Relaxed structures: Hf2TaS5Se

Sheets with different numbers of layers were taken from layered Hf2TaS5Se, stacked as in the bulk. Each sheet stands free in vacuum, and its atoms and in-plane lattice relaxed.

A sheet of Hf2TaS5Se (Cm), 1 layer, relaxed in PBE+D3(BJ) (VASP):
9
Lattice="9.3509 -0.0016 0 -0.6634 3.461 0 0 0 16.1482" pbc="T T F"
S 3.995 0.766 6.496
S 0.61 1.911 6.548
S 6.748 3.088 6.487
Hf 6.035 1.157 7.975
Hf 2.677 2.307 7.979
Ta 8.671 3.456 8.003
S 8.052 1.543 9.465
S 4.703 2.696 9.466
Se 1.946 0.373 9.675

A sheet of Hf2TaS5Se (Cm), 2 layers, relaxed in PBE+D3(BJ) (VASP):
18
Lattice="9.335 -0.0011 0 -0.6621 3.4542 0 0 0 21.9889" pbc="T T F"
S 3.994 0.766 6.471
S 0.589 1.903 6.533
S 6.726 3.08 6.486
Hf 2.663 2.301 7.943
Hf 6.017 1.153 7.979
Ta 8.645 3.448 8.004
S 8.028 1.539 9.472
S 4.672 2.686 9.46
Se 1.943 0.372 9.637
S 4.023 0.771 12.339
S 0.612 1.908 12.365
S 6.582 3.052 12.383
Ta 5.946 1.14 13.833
Hf 2.655 2.299 13.837
Hf 8.628 3.444 13.844
S 1.984 0.38 15.326
S 4.671 2.686 15.311
Se 7.892 1.513 15.532
